Relaxed structures: FePt3

In FePt3, one Pt atom in 24 was replaced by Sc, Rh or Hf. All runs used one cell of 32 atoms, in which the atoms and the lattice relaxed.

Sc substituting for Pt in FePt3 (Pm-3m), 1 in 24, spin-polarized, not the ground state, relaxed in PBEsol:
{"group": "P4/mmm", "cell": {"a": 7.725, "c": 7.74}, "sites": [["Fe", "4j", 0.2572, 0.2572, 0], ["Fe", "4k", 0.2487, 0.2487, 0.5], ["Pt", "1b", 0, 0, 0.5], ["Pt", "1c", 0.5, 0.5, 0], ["Pt", "1d", 0.5, 0.5, 0.5], ["Pt", "2e", 0, 0.5, 0.5], ["Pt", "2f", 0, 0.5, 0], ["Pt", "8s", 0, 0.2497, 0.2466], ["Pt", "8t", 0.249, 0.5, 0.252], ["Sc", "1a", 0, 0, 0]]}

Sc substituting for Pt in FePt3 (Pm-3m), 1 in 24, spin-polarized, not the ground state, relaxed in r2SCAN:
{"group": "P4/mmm", "cell": {"a": 7.799, "c": 7.795}, "sites": [["Fe", "4j", 0.2599, 0.2599, 0], ["Fe", "4k", 0.2488, 0.2488, 0.5], ["Pt", "1b", 0, 0, 0.5], ["Pt", "1c", 0.5, 0.5, 0], ["Pt", "1d", 0.5, 0.5, 0.5], ["Pt", "2e", 0, 0.5, 0.5], ["Pt", "2f", 0, 0.5, 0], ["Pt", "8s", 0, 0.2496, 0.2461], ["Pt", "8t", 0.2489, 0.5, 0.2529], ["Sc", "1a", 0, 0, 0]]}

Rh substituting for Pt in FePt3 (Pm-3m), 1 in 24, spin-polarized, not the ground state, relaxed in PBEsol:
{"group": "P4/mmm", "cell": {"a": 7.7, "c": 7.72}, "sites": [["Fe", "4j", 0.2481, 0.2481, 0], ["Fe", "4k", 0.2497, 0.2497, 0.5], ["Pt", "1b", 0, 0, 0.5], ["Pt", "1c", 0.5, 0.5, 0], ["Pt", "1d", 0.5, 0.5, 0.5], ["Pt", "2e", 0, 0.5, 0.5], ["Pt", "2f", 0, 0.5, 0], ["Pt", "8s", 0, 0.249, 0.2481], ["Pt", "8t", 0.2498, 0.5, 0.2501], ["Rh", "1a", 0, 0, 0]]}

Rh substituting for Pt in FePt3 (Pm-3m), 1 in 24, spin-polarized, not the ground state, relaxed in r2SCAN:
{"group": "P4/mmm", "cell": {"a": 7.762, "c": 7.788}, "sites": [["Fe", "4j", 0.2477, 0.2477, 0], ["Fe", "4k", 0.2497, 0.2497, 0.5], ["Pt", "1b", 0, 0, 0.5], ["Pt", "1c", 0.5, 0.5, 0], ["Pt", "1d", 0.5, 0.5, 0.5], ["Pt", "2e", 0, 0.5, 0.5], ["Pt", "2f", 0, 0.5, 0], ["Pt", "8s", 0, 0.2492, 0.2483], ["Pt", "8t", 0.2497, 0.5, 0.2501], ["Rh", "1a", 0, 0, 0]]}

Hf substituting for Pt in FePt3 (Pm-3m), 1 in 24, spin-polarized, not the ground state, relaxed in PBEsol:
{"group": "P4/mmm", "cell": {"a": 7.731, "c": 7.751}, "sites": [["Fe", "4j", 0.2573, 0.2573, 0], ["Fe", "4k", 0.249, 0.249, 0.5], ["Hf", "1a", 0, 0, 0], ["Pt", "1b", 0, 0, 0.5], ["Pt", "1c", 0.5, 0.5, 0], ["Pt", "1d", 0.5, 0.5, 0.5], ["Pt", "2e", 0, 0.5, 0.5], ["Pt", "2f", 0, 0.5, 0], ["Pt", "8s", 0, 0.2504, 0.2469], ["Pt", "8t", 0.2492, 0.5, 0.2521]]}

Hf substituting for Pt in FePt3 (Pm-3m), 1 in 24, spin-polarized, not the ground state, relaxed in r2SCAN:
{"group": "P4/mmm", "cell": {"a": 7.801, "c": 7.812}, "sites": [["Fe", "4j", 0.2605, 0.2605, 0], ["Fe", "4k", 0.2491, 0.2491, 0.5], ["Hf", "1a", 0, 0, 0], ["Pt", "1b", 0, 0, 0.5], ["Pt", "1c", 0.5, 0.5, 0], ["Pt", "1d", 0.5, 0.5, 0.5], ["Pt", "2e", 0, 0.5, 0.5], ["Pt", "2f", 0, 0.5, 0], ["Pt", "8s", 0, 0.2502, 0.2458], ["Pt", "8t", 0.249, 0.5, 0.2533]]}
